Relaxed structures: MgZnO2

In MgZnO2, one O atom in 16 (next to 4 Mg and 2 Zn) was replaced by N or F. All runs used one cell of 32 atoms, in which the atoms and the lattice relaxed.

MgZnO2 (P4/mmm), relaxed in revPBE+U (our DFT code):
{"group": "P4/mmm", "cell": {"a": 3.065, "c": 4.325}, "sites": [["Mg", "1d", 0.5, 0.5, 0.5], ["O", "1b", 0, 0, 0.5], ["O", "1c", 0.5, 0.5, 0], ["Zn", "1a", 0, 0, 0]]}

N substituting for O (next to 4 Mg and 2 Zn) in MgZnO2 (P4/mmm), 1 in 16, spin-polarized, relaxed in PBEsol (VASP):
{"group": "I4/mmm", "cell": {"a": 8.543, "c": 8.393}, "sites": [["Mg", "8i", 0, 0.2488, 0], ["Mg", "8j", 0, 0.2488, 0.5], ["N", "2b", 0, 0, 0.5], ["O", "2a", 0, 0, 0], ["O", "4c", 0, 0.5, 0], ["O", "8h", 0.2469, 0.2469, 0], ["O", "16n", 0, 0.2518, 0.249], ["Zn", "4d", 0, 0.5, 0.25], ["Zn", "4e", 0, 0, 0.2581], ["Zn", "8f", 0.25, 0.25, 0.25]]}

N substituting for O (next to 4 Mg and 2 Zn) in MgZnO2 (P4/mmm), 1 in 16, spin-polarized, relaxed in revPBE+U (our DFT code):
{"group": "I4/mmm", "cell": {"a": 8.71, "c": 8.606}, "sites": [["Mg", "8i", 0, 0.2492, 0], ["Mg", "8j", 0, 0.2492, 0.5], ["N", "2b", 0, 0, 0.5], ["O", "2a", 0, 0, 0], ["O", "4c", 0, 0.5, 0], ["O", "8h", 0.2467, 0.2467, 0], ["O", "16n", 0, 0.2504, 0.2498], ["Zn", "4d", 0, 0.5, 0.25], ["Zn", "4e", 0, 0, 0.2515], ["Zn", "8f", 0.25, 0.25, 0.25]]}

N substituting for O (next to 4 Mg and 2 Zn) in MgZnO2 (P4/mmm), 1 in 16, spin-polarized, relaxed in r2SCAN (our DFT code):
{"group": "I4/mmm", "cell": {"a": 8.52, "c": 8.418}, "sites": [["Mg", "8i", 0, 0.249, 0], ["Mg", "8j", 0, 0.2499, 0.5], ["N", "2b", 0, 0, 0.5], ["O", "2a", 0, 0, 0], ["O", "4c", 0, 0.5, 0], ["O", "8h", 0.2469, 0.2469, 0], ["O", "16n", 0, 0.2502, 0.2497], ["Zn", "4d", 0, 0.5, 0.25], ["Zn", "4e", 0, 0, 0.253], ["Zn", "8f", 0.25, 0.25, 0.25]]}

F substituting for O (next to 4 Mg and 2 Zn) in MgZnO2 (P4/mmm), 1 in 16, relaxed in PBEsol (VASP):
{"group": "I4/mmm", "cell": {"a": 8.549, "c": 8.6}, "sites": [["F", "2a", 0, 0, 0], ["Mg", "8i", 0, 0.2597, 0], ["Mg", "8j", 0, 0.251, 0.5], ["O", "2b", 0, 0, 0.5], ["O", "4c", 0, 0.5, 0], ["O", "8h", 0.2483, 0.2483, 0], ["O", "16n", 0, 0.2474, 0.2476], ["Zn", "4d", 0, 0.5, 0.25], ["Zn", "4e", 0, 0, 0.2643], ["Zn", "8f", 0.25, 0.25, 0.25]]}

F substituting for O (next to 4 Mg and 2 Zn) in MgZnO2 (P4/mmm), 1 in 16, relaxed in revPBE+U (our DFT code):
{"group": "I4/mmm", "cell": {"a": 8.726, "c": 8.782}, "sites": [["F", "2a", 0, 0, 0], ["Mg", "8i", 0, 0.2607, 0], ["Mg", "8j", 0, 0.2508, 0.5], ["O", "2b", 0, 0, 0.5], ["O", "4c", 0, 0.5, 0], ["O", "8h", 0.2484, 0.2484, 0], ["O", "16n", 0, 0.2475, 0.2475], ["Zn", "4d", 0, 0.5, 0.25], ["Zn", "4e", 0, 0, 0.2647], ["Zn", "8f", 0.25, 0.25, 0.25]]}

F substituting for O (next to 4 Mg and 2 Zn) in MgZnO2 (P4/mmm), 1 in 16, relaxed in r2SCAN (our DFT code):
{"group": "I4/mmm", "cell": {"a": 8.539, "c": 8.594}, "sites": [["F", "2a", 0, 0, 0], ["Mg", "8i", 0, 0.2598, 0], ["Mg", "8j", 0, 0.2509, 0.5], ["O", "2b", 0, 0, 0.5], ["O", "4c", 0, 0.5, 0], ["O", "8h", 0.2483, 0.2483, 0], ["O", "16n", 0, 0.2475, 0.2477], ["Zn", "4d", 0, 0.5, 0.25], ["Zn", "4e", 0, 0, 0.2642], ["Zn", "8f", 0.25, 0.25, 0.25]]}
